Crystal record: ScVGa2 (Pmmm)

ScVGa2 was modelled from ScNbGa2 (Pmmm; itself made from TiAl by substitution) by replacing Nb by V.

The geometry is from PBEsol (VASP, 500 eV cutoff) under symmetry constraints. Single-point runs followed with SCAN (VASP). Values from the machine-learned potential MACE-MPA-0 follow a separate relaxation.

Computing times, on virtual CPUs of a shared server
Method | k-points | One run
PBEsol (VASP) | 12×9×6 | 2.2 min on 2 CPUs
SCAN (VASP) | 12×9×6 | 13 min on 1 CPU
MACE-MPA-0 | n/a | under 1 s on 1 CPU
One run is the wall time to compute the 4-atom cell from scratch, at fixed geometry with those k-points, plus any analysis of its bands, orbitals and charges, which differs between methods.

The density of states is a broadened average over interpolated bands, and can be 20% or more from the value at the Fermi level itself. The Fermi velocity is from interpolated bands, which at times puts it 10 to 20% too low.

The crystal is orthorhombic (Pmmm). Its primitive cell in extended XYZ format, in Å:
4
Lattice="2.7953 0 0 0 3.8549 0 0 0 5.7681" pbc="T T T"
Sc 1.398 1.927 0
Ga 0 0 4.175
Ga 0 0 1.593
V 1.398 1.927 2.884

At 0 K, MACE-MPA-0 finds no imaginary vibration in a supercell of 64 atoms.

Property | PBEsol | MACE-MPA-0 | SCAN
Formation energy (eV/atom) | −0.370 | −0.315 | n/a
Volume per atom (Å³) | 15.54 | 16.29 | n/a
Bulk modulus (GPa) | n/a | 91 | n/a
Density of states at E_F (states/eV per atom) | 0.74 | n/a | 0.59
Mean Fermi velocity (10⁵ m/s) | 3.0 | n/a | 3.3

It has no band gap in PBEsol, and the states at the Fermi level are mainly V d and Sc d.